Relaxed structures: Si5C3Ge2

In Si5C3Ge2, one Si atom in 15 (site 5 of 5) was replaced by P or Bi. All runs used one cell of 30 atoms, in which the atoms and the lattice relaxed.

Si5C3Ge2 (Cm), relaxed in r2SCAN (VASP):
{"group": "Cm", "cell": {"a": 11.48, "b": 3.336, "c": 8.364, "beta": 119.9}, "sites": [["C", "2a", 0.0022, 0, 0.0016], ["C", "2a", 0.1036, 0.5, 0.3879], ["C", "2a", 0.3968, 0, 0.6154], ["Ge", "2a", 0.1963, 0, 0.7836], ["Ge", "2a", 0.3137, 0.5, 0.2252], ["Si", "2a", 0.0249, 0, 0.2468], ["Si", "2a", 0.0628, 0.5, 0.5924], ["Si", "2a", 0.1783, 0, 0.0426], ["Si", "2a", 0.2991, 0.5, 0.4925], ["Si", "2a", 0.4224, 0, 0.8619]]}

Si5C3Ge2 (Cm), relaxed in PBEsol (GPAW) (doubtful: it relaxed to a cell whose proportions differ from the given one's by over 8%):
{"group": "Cm", "cell": {"a": 11.832, "b": 3.147, "c": 8.568, "beta": 121.44}, "sites": [["C", "2a", 0.0054, 0, 0.0044], ["C", "2a", 0.1083, 0.5, 0.3867], ["C", "2a", 0.3946, 0, 0.6233], ["Ge", "2a", 0.1979, 0, 0.7837], ["Ge", "2a", 0.3282, 0.5, 0.2455], ["Si", "2a", 0.0295, 0, 0.2436], ["Si", "2a", 0.043, 0.5, 0.5662], ["Si", "2a", 0.1743, 0, 0.0352], ["Si", "2a", 0.296, 0.5, 0.4986], ["Si", "2a", 0.4228, 0, 0.8629]]}

P substituting for Si (site 5 of 5) in Si5C3Ge2 (Cm), 1 in 15, relaxed in r2SCAN (VASP):
30
Lattice="5.7416 -5.024 -0.0145 5.7416 5.024 -0.0145 -4.1934 0 7.2102" pbc="T T T"
Si 6.045 -3.332 0.982
Si 6.058 0 0.963
Si 6.045 3.332 0.982
Ge 2.571 -1.653 1.554
Ge 8.323 0 1.553
Ge 2.571 1.653 1.554
C 5.313 -3.338 2.764
C 5.344 0 2.751
C 5.313 3.338 2.764
Si 3.322 -3.327 2.912
Si 3.324 0 2.936
Si 3.322 3.327 2.912
Si 5.944 -1.665 3.63
Si 0.18 0 3.647
Si 5.944 1.665 3.63
C 2.001 -3.347 4.399
C 1.981 0 4.411
C 2.001 3.347 4.399
Si 2.293 -1.664 5.421
Si 8.036 0 5.394
Si 2.293 1.664 5.421
Ge 4.645 -1.684 5.578
Ge -1.122 0 5.566
Ge 4.645 1.684 5.578
Si -0.321 -1.657 6.898
P 5.387 0 6.877
Si -0.321 1.657 6.898
C 1.53 -1.669 7.187
C 7.197 0 7.162
C 1.53 1.669 7.187

P substituting for Si (site 5 of 5) in Si5C3Ge2 (Cm), 1 in 15, relaxed in PBEsol (GPAW):
30
Lattice="5.7922 -4.9363 -0.0247 5.7922 4.9363 -0.0247 -4.2431 0 7.2396" pbc="T T T"
Si 6.103 0 0.946
Si 6.083 -3.279 0.962
Si 6.083 3.279 0.962
Ge 2.577 -1.612 1.55
Ge 2.577 1.612 1.55
Ge 8.384 0 1.552
C 5.373 -3.278 2.745
C 5.412 0 2.731
C 5.373 3.278 2.745
Si 3.39 -3.258 2.985
Si 3.405 0 3.024
Si 3.39 3.258 2.985
Si 6.015 -1.637 3.611
Si 0.2 0 3.631
Si 6.015 1.637 3.611
C 1.997 -3.285 4.416
C 1.969 0 4.426
C 1.997 3.285 4.416
Si 2.282 -1.634 5.44
Si 8.069 0 5.406
Si 2.282 1.634 5.44
Ge -1.168 0 5.531
Ge 4.656 -1.657 5.55
Ge 4.656 1.657 5.55
Si -0.335 -1.619 6.926
P 5.42 0 6.908
Si -0.335 1.619 6.926
C 1.525 -1.641 7.2
C 7.239 0 7.168
C 1.525 1.641 7.2

Bi substituting for Si (site 5 of 5) in Si5C3Ge2 (Cm), 1 in 15, relaxed in r2SCAN (VASP):
30
Lattice="6.0954 -4.7251 -0.0945 6.0954 4.7251 -0.0945 -4.5523 0 7.4837" pbc="T T T"
C 6.085 -1.545 -0.085
C 6.085 1.545 -0.085
C 0.234 0 0.046
Si 6.561 -3.115 0.906
Si 6.561 3.115 0.906
Si 6.378 0 1.017
Ge 2.816 -1.73 1.554
Ge 2.816 1.73 1.554
Ge 8.688 0 1.693
C 5.847 -3.16 2.629
C 5.847 3.16 2.629
C 5.522 0 2.809
Si 3.476 0 3.033
Si 3.931 -3.203 3.131
Si 3.931 3.203 3.131
Si 6.177 -1.601 3.679
Si 0.345 0 3.675
Si 6.177 1.601 3.679
C 2.105 0 4.535
C 1.651 -3.159 4.692
C 1.651 3.159 4.692
Ge -1.636 0 5.102
Ge 4.611 -2.097 5.471
Si 8.2 0 5.465
Ge 4.611 2.097 5.471
Si 2.241 -1.641 5.576
Si 2.241 1.641 5.576
Bi 5.523 0 6.93
Si -0.34 -1.23 7.2
Si -0.34 1.23 7.2

Bi substituting for Si (site 5 of 5) in Si5C3Ge2 (Cm), 1 in 15, relaxed in PBEsol (GPAW):
30
Lattice="6.0242 -4.7082 -0.0365 6.0242 4.7082 -0.0365 -4.4284 0 7.4547" pbc="T T T"
C 0.206 0 0.013
Si 6.454 -3.112 0.961
Si 6.454 3.112 0.961
Si 6.299 0 1.05
Ge 2.754 -1.755 1.609
Ge 2.754 1.755 1.609
Ge 8.563 0 1.808
C 5.733 -3.151 2.689
C 5.733 3.151 2.689
C 5.484 0 2.849
Si 3.473 0 3.071
Si 3.713 -3.186 3.345
Si 3.713 3.186 3.345
Si 0.37 0 3.631
Si 6.182 -1.601 3.696
Si 6.182 1.601 3.696
C 2.123 0 4.543
C 1.839 -3.148 4.577
C 1.839 3.148 4.577
Ge -1.448 0 5.208
Ge 4.677 -2.072 5.529
Si 8.226 0 5.539
Ge 4.677 2.072 5.529
Si 2.3 -1.613 5.593
Si 2.3 1.613 5.593
Bi 5.525 0 7.043
Si -0.275 -1.242 7.249
Si -0.275 1.242 7.249
C 1.592 -1.549 7.396
C 1.592 1.549 7.396
